Relaxed structures: TiMo4

Films of TiMo4 with (010) faces were cut to different thicknesses. Each has the bulk's composition, and bare surfaces. Indices refer to the conventional cell of the ordered crystal (Fmmm). On the cubic axes of the simpler crystal in which Ti and Mo aren't told apart, (010) is of the type {110}. The in-plane lattice was held at the bulk's, and all atoms relaxed.

The (010) surface of TiMo4 (Fmmm), 4.5 Å film, relaxed in PBE (VASP):
10
Lattice="3.1566 0 0 -1.5783 11.1295 0 0 0 15.2574" pbc="T T F"
Ti 1.578 0 6.465
Mo 0 2.126 6.599
Mo 1.578 9.004 6.599
Mo 1.578 4.377 6.667
Mo 0 6.753 6.667
Mo 0 4.377 8.591
Mo 1.578 6.753 8.591
Mo 1.578 2.126 8.658
Mo 0 9.004 8.658
Ti 0 0 8.793

The (010) surface of TiMo4 (Fmmm), 6.8 Å film, relaxed in PBE (VASP):
15
Lattice="3.1566 0 0 -1.5783 11.1295 0 0 0 17.5147" pbc="T T F"
Ti 1.578 0 6.447
Mo 0 2.254 6.588
Mo 1.578 4.448 6.603
Mo 0 6.681 6.603
Mo 1.578 8.876 6.588
Ti 0 0 8.757
Mo 1.578 2.203 8.757
Mo 0 4.43 8.757
Mo 1.578 6.7 8.757
Mo 0 8.926 8.757
Mo 0 2.254 10.927
Mo 1.578 4.448 10.911
Mo 0 6.681 10.911
Mo 1.578 8.876 10.927
Ti 1.578 0 11.068

The (010) surface of TiMo4 (Fmmm), 9.0 Å film, relaxed in PBE (VASP):
20
Lattice="3.1566 0 0 -1.5783 11.1295 0 0 0 19.7721" pbc="T T F"
Ti 1.578 0 6.445
Mo 0 2.253 6.585
Mo 1.578 4.426 6.621
Mo 0 6.704 6.621
Mo 1.578 8.877 6.585
Ti 0 0 8.714
Mo 1.578 2.217 8.758
Mo 0 4.432 8.759
Mo 1.578 6.697 8.759
Mo 0 8.913 8.758
Mo 0 2.217 11.014
Mo 1.578 4.432 11.013
Mo 0 6.697 11.013
Mo 1.578 8.913 11.014
Ti 1.578 0 11.058
Mo 1.578 2.253 13.187
Mo 0 4.426 13.152
Mo 1.578 6.704 13.152
Mo 0 8.877 13.187
Ti 0 0 13.327
